Ru2Ni2SiGe3 (Pm)

Ru2Ni2SiGe3 was built from Co2Ni2SiGe3 (Pm; itself made from NiGe by substitution) by replacing Co by Ru.

Method
We optimised the atoms and lattice with plane-wave PBEsol in VASP, keeping the symmetry. For comparison we relaxed it with the machine-learned potential PET-OMat-S.

Computing times, on virtual CPUs of a shared server
Method | k-points | One run
PBEsol (VASP) | 7×11×6 | 3.5 min on 2 CPUs
r2SCAN (VASP) | 7×11×6 | 6.6 min on 4 CPUs
PET-OMat-S | n/a | under 1 s on 1 CPU
One run is the wall time to compute the 8-atom cell from scratch, at fixed geometry with those k-points, plus any analysis of its bands, orbitals and charges, which differs between methods.

The density of states is a broadened average over interpolated bands, and can be 20% or more from the value at the Fermi level itself. The orbitals' densities at the program's own Fermi level add up to more than the PBEsol density of states. Two such values in three are over 10% too low, and some by half. The properties listed below are for a state with no moment on Ni.

Properties
Method | Formation energy (eV/atom) | Volume per atom (Å³) | Bulk modulus (GPa) | Density of states at E_F (states/eV per atom)
PBEsol | −0.417 | 13.49 | n/a | 0.21
PET-OMat-S | −0.336 | 13.97 | 164 | n/a

It has no band gap in PBEsol, and the states at the Fermi level are mainly Ru d and Ni d.

Stability
At 0 K, PET-OMat-S finds no imaginary vibration in a supercell of 16 atoms.

Structure
data_Ru2Ni2SiGe3
_symmetry_space_group_name_H-M 'Pm'
_symmetry_Int_Tables_number 6
_cell_length_a 5.682
_cell_length_b 3.095
_cell_length_c 6.138
_cell_angle_alpha 90
_cell_angle_beta 90.35
_cell_angle_gamma 90
loop_
_atom_site_label
_atom_site_fract_x
_atom_site_fract_y
_atom_site_fract_z
Si1 0.8089 0.5 0.4432
Ru1 0.5103 0 0.3137
Ru2 0.0023 0 0.1973
Ni1 0.5022 0.5 0.6897
Ni2 0.9908 0.5 0.8027
Ge1 0.6895 0 0.9264
Ge2 0.3082 0.5 0.0535
Ge3 0.1877 0 0.5735